Relaxed structures: W5MoN6

One point defect at a time was put into W5MoN6: N vacancy (site 2 of 6); N vacancy (site 3 of 6); W vacancy (site 5 of 5). The perfect cell has 48 atoms. Its lattice was held, and the atoms relaxed.

A neutral N vacancy (site 2 of 6) in W5MoN6 (P3m1), 48-atom cell, relaxed in r2SCAN:
{"group": "P3m1", "cell": {"a": 5.811, "c": 19.174}, "sites": [["Mo", "1b", "1/3", "2/3", 0.2162], ["Mo", "3d", 0.3333, 0.1666, 0.2172], ["N", "1a", 0, 0, 0.1557], ["N", "1a", 0, 0, 0.4891], ["N", "1b", "1/3", "2/3", 0.3215], ["N", "1b", "1/3", "2/3", 0.6588], ["N", "1b", "1/3", "2/3", 0.9882], ["N", "3d", 0.0021, 0.501, 0.49], ["N", "3d", 0.3215, 0.1608, 0.6584], ["N", "3d", 0.328, 0.164, 0.986], ["N", "3d", 0.3343, 0.1671, 0.3221], ["N", "3d", 0.5009, 0.0019, 0.1547], ["N", "3d", 0.5029, 0.0057, 0.8254], ["W", "1a", 0, 0, 0.0516], ["W", "1a", 0, 0, 0.3847], ["W", "1a", 0, 0, 0.7258], ["W", "1b", "1/3", "2/3", 0.5545], ["W", "1b", "1/3", "2/3", 0.8861], ["W", "3d", 0.0006, 0.5003, 0.3853], ["W", "3d", 0.3194, 0.1597, 0.8823], ["W", "3d", 0.3316, 0.1658, 0.5537], ["W", "3d", 0.5002, 0.0003, 0.7222], ["W", "3d", 0.5016, 0.0032, 0.0511]]}

A neutral N vacancy (site 2 of 6) in W5MoN6 (P3m1), 48-atom cell, relaxed in PBEsol:
{"group": "P3m1", "cell": {"a": 5.784, "c": 19.111}, "sites": [["Mo", "1b", "1/3", "2/3", 0.2166], ["Mo", "3d", 0.3334, 0.1667, 0.2171], ["N", "1a", 0, 0, 0.1558], ["N", "1a", 0, 0, 0.4891], ["N", "1b", "1/3", "2/3", 0.3217], ["N", "1b", "1/3", "2/3", 0.6588], ["N", "1b", "1/3", "2/3", 0.9881], ["N", "3d", 0.0028, 0.5014, 0.4901], ["N", "3d", 0.3157, 0.1579, 0.6584], ["N", "3d", 0.3288, 0.1644, 0.9866], ["N", "3d", 0.3346, 0.1673, 0.3219], ["N", "3d", 0.5005, 0.0009, 0.155], ["N", "3d", 0.5035, 0.007, 0.8244], ["W", "1a", 0, 0, 0.0518], ["W", "1a", 0, 0, 0.3844], ["W", "1a", 0, 0, 0.7275], ["W", "1b", "1/3", "2/3", 0.5546], ["W", "1b", "1/3", "2/3", 0.8851], ["W", "3d", 0.0003, 0.5001, 0.3854], ["W", "3d", 0.3214, 0.1607, 0.8825], ["W", "3d", 0.3311, 0.1656, 0.5537], ["W", "3d", 0.5009, 0.0018, 0.7214], ["W", "3d", 0.5009, 0.0018, 0.0512]]}

A neutral N vacancy (site 3 of 6) in W5MoN6 (P3m1), 48-atom cell, relaxed in r2SCAN:
{"group": "P3m1", "cell": {"a": 5.811, "c": 19.174}, "sites": [["Mo", "1a", 0, 0, 0.219], ["Mo", "3d", 0.5002, 0.0005, 0.2186], ["N", "1a", 0, 0, 0.3234], ["N", "1a", 0, 0, 0.9894], ["N", "1c", "2/3", "1/3", 0.1562], ["N", "1c", "2/3", "1/3", 0.4911], ["N", "1c", "2/3", "1/3", 0.8208], ["N", "3d", 0.0012, 0.5006, 0.9886], ["N", "3d", 0.0058, 0.5029, 0.6583], ["N", "3d", 0.161, 0.322, 0.491], ["N", "3d", 0.1637, 0.3275, 0.8184], ["N", "3d", 0.1663, 0.3326, 0.1567], ["N", "3d", 0.501, 0.002, 0.3234], ["W", "1a", 0, 0, 0.5584], ["W", "1a", 0, 0, 0.8841], ["W", "1c", "2/3", "1/3", 0.0523], ["W", "1c", "2/3", "1/3", 0.3867], ["W", "1c", "2/3", "1/3", 0.7189], ["W", "3d", 0.0034, 0.5017, 0.8838], ["W", "3d", 0.1596, 0.3193, 0.7151], ["W", "3d", 0.1664, 0.3328, 0.3863], ["W", "3d", 0.1665, 0.3331, 0.053], ["W", "3d", 0.5002, 0.0003, 0.5549]]}

A neutral N vacancy (site 3 of 6) in W5MoN6 (P3m1), 48-atom cell, relaxed in PBEsol:
{"group": "P3m1", "cell": {"a": 5.784, "c": 19.111}, "sites": [["Mo", "1a", 0, 0, 0.2187], ["Mo", "3d", 0.5002, 0.0004, 0.2189], ["N", "1a", 0, 0, 0.323], ["N", "1a", 0, 0, 0.9893], ["N", "1c", "2/3", "1/3", 0.1567], ["N", "1c", "2/3", "1/3", 0.4911], ["N", "1c", "2/3", "1/3", 0.8207], ["N", "3d", 0.0005, 0.5002, 0.9886], ["N", "3d", 0.0071, 0.5035, 0.6573], ["N", "3d", 0.1584, 0.3167, 0.491], ["N", "3d", 0.1641, 0.3283, 0.8191], ["N", "3d", 0.1667, 0.3333, 0.1569], ["N", "3d", 0.5012, 0.0025, 0.3235], ["W", "1a", 0, 0, 0.5599], ["W", "1a", 0, 0, 0.8842], ["W", "1c", "2/3", "1/3", 0.0526], ["W", "1c", "2/3", "1/3", 0.3868], ["W", "1c", "2/3", "1/3", 0.7179], ["W", "3d", 0.0012, 0.5006, 0.5541], ["W", "3d", 0.002, 0.501, 0.8838], ["W", "3d", 0.1606, 0.3212, 0.7153], ["W", "3d", 0.166, 0.3319, 0.3863], ["W", "3d", 0.1666, 0.3333, 0.0529]]}

A neutral W vacancy (site 5 of 5) in W5MoN6 (P3m1), 48-atom cell, relaxed in r2SCAN:
{"group": "P3m1", "cell": {"a": 5.811, "c": 19.174}, "sites": [["Mo", "1b", "1/3", "2/3", 0.2155], ["Mo", "3d", 0.3396, 0.1698, 0.2152], ["N", "1a", 0, 0, 0.1639], ["N", "1a", 0, 0, 0.4888], ["N", "1a", 0, 0, 0.8239], ["N", "1b", "1/3", "2/3", 0.3204], ["N", "1b", "1/3", "2/3", 0.6562], ["N", "1b", "1/3", "2/3", 0.9954], ["N", "3d", 0.0003, 0.5002, 0.1497], ["N", "3d", 0.0014, 0.5007, 0.8262], ["N", "3d", 0.3262, 0.1631, 0.9947], ["N", "3d", 0.3311, 0.1655, 0.3195], ["N", "3d", 0.3367, 0.1683, 0.6575], ["N", "3d", 0.5014, 0.0028, 0.4875], ["W", "1a", 0, 0, 0.3844], ["W", "1a", 0, 0, 0.72], ["W", "1b", "1/3", "2/3", 0.5512], ["W", "1b", "1/3", "2/3", 0.8911], ["W", "3d", 0.0024, 0.5012, 0.7215], ["W", "3d", 0.3301, 0.165, 0.8901], ["W", "3d", 0.3353, 0.1677, 0.5527], ["W", "3d", 0.5003, 0.0006, 0.3827], ["W", "3d", 0.5095, 0.019, 0.0477]]}

A neutral W vacancy (site 5 of 5) in W5MoN6 (P3m1), 48-atom cell, relaxed in PBEsol:
{"group": "P3m1", "cell": {"a": 5.784, "c": 19.111}, "sites": [["Mo", "1b", "1/3", "2/3", 0.2155], ["Mo", "3d", 0.3371, 0.1685, 0.2152], ["N", "1a", 0, 0, 0.1617], ["N", "1a", 0, 0, 0.4886], ["N", "1a", 0, 0, 0.8244], ["N", "1b", "1/3", "2/3", 0.32], ["N", "1b", "1/3", "2/3", 0.6566], ["N", "1b", "1/3", "2/3", 0.9933], ["N", "3d", 0.3259, 0.163, 0.995], ["N", "3d", 0.331, 0.1655, 0.3195], ["N", "3d", 0.3365, 0.1683, 0.6573], ["N", "3d", 0.5001, 0.0002, 0.1508], ["N", "3d", 0.5004, 0.0008, 0.8262], ["N", "3d", 0.5011, 0.0022, 0.4876], ["W", "1a", 0, 0, 0.384], ["W", "1a", 0, 0, 0.7201], ["W", "1b", "1/3", "2/3", 0.5516], ["W", "1b", "1/3", "2/3", 0.8896], ["W", "3d", 0.0009, 0.5004, 0.7214], ["W", "3d", 0.3308, 0.1654, 0.8906], ["W", "3d", 0.3347, 0.1673, 0.5525], ["W", "3d", 0.5002, 0.0003, 0.3826], ["W", "3d", 0.5071, 0.0142, 0.0483]]}
